Relaxed structures: YScCo4B4

One point defect at a time was put into YScCo4B4: Sc vacancy; Y-on-Co antisite. The perfect cell has 40 atoms. Its lattice was held, and the atoms relaxed.

A neutral Sc vacancy in YScCo4B4 (P4/mmm), 40-atom cell, relaxed in PBE:
{"group": "I4/mmm", "cell": {"a": 7.027, "c": 17.914}, "sites": [["B", "4e", 0, 0, 0.1669], ["B", "4e", 0, 0, 0.3304], ["B", "8g", 0, 0.5, 0.1645], ["B", "16m", 0.2482, 0.2482, 0.4446], ["Co", "16n", 0, 0.2464, 0.1138], ["Co", "16n", 0, 0.2481, 0.3832], ["Sc", "2b", 0, 0, 0.5], ["Sc", "4c", 0, 0.5, 0], ["Y", "8f", 0.25, 0.25, 0.25]]}

A neutral Y-on-Co antisite in YScCo4B4 (P4/mmm), 40-atom cell, relaxed in PBE:
{"group": "Imm2", "cell": {"a": 7.027, "b": 7.027, "c": 17.914}, "sites": [["B", "4c", 0.2252, 0.5, 0.9345], ["B", "4c", 0.2456, 0, 0.0827], ["B", "4c", 0.2469, 0.5, 0.0767], ["B", "4c", 0.2497, 0, 0.9215], ["B", "4d", 0, 0.2471, 0.6915], ["B", "4d", 0, 0.2521, 0.8047], ["B", "4d", 0, 0.2528, 0.1974], ["B", "4d", 0, 0.3051, 0.2949], ["Co", "2a", 0, 0, 0.138], ["Co", "2a", 0, 0, 0.6302], ["Co", "2a", 0, 0, 0.8679], ["Co", "2b", 0, 0.5, 0.132], ["Co", "2b", 0, 0.5, 0.3698], ["Co", "2b", 0, 0.5, 0.6304], ["Co", "2b", 0, 0.5, 0.8707], ["Co", "8e", 0.2425, 0.249, 0.8694], ["Co", "8e", 0.2491, 0.2524, 0.132], ["Sc", "4c", 0.2242, 0.5, 0.7419], ["Sc", "4c", 0.2367, 0, 0.7486], ["Y", "2a", 0, 0, 0.3544], ["Y", "4d", 0, 0.2438, 0.0032], ["Y", "4d", 0, 0.2549, 0.5028]]}
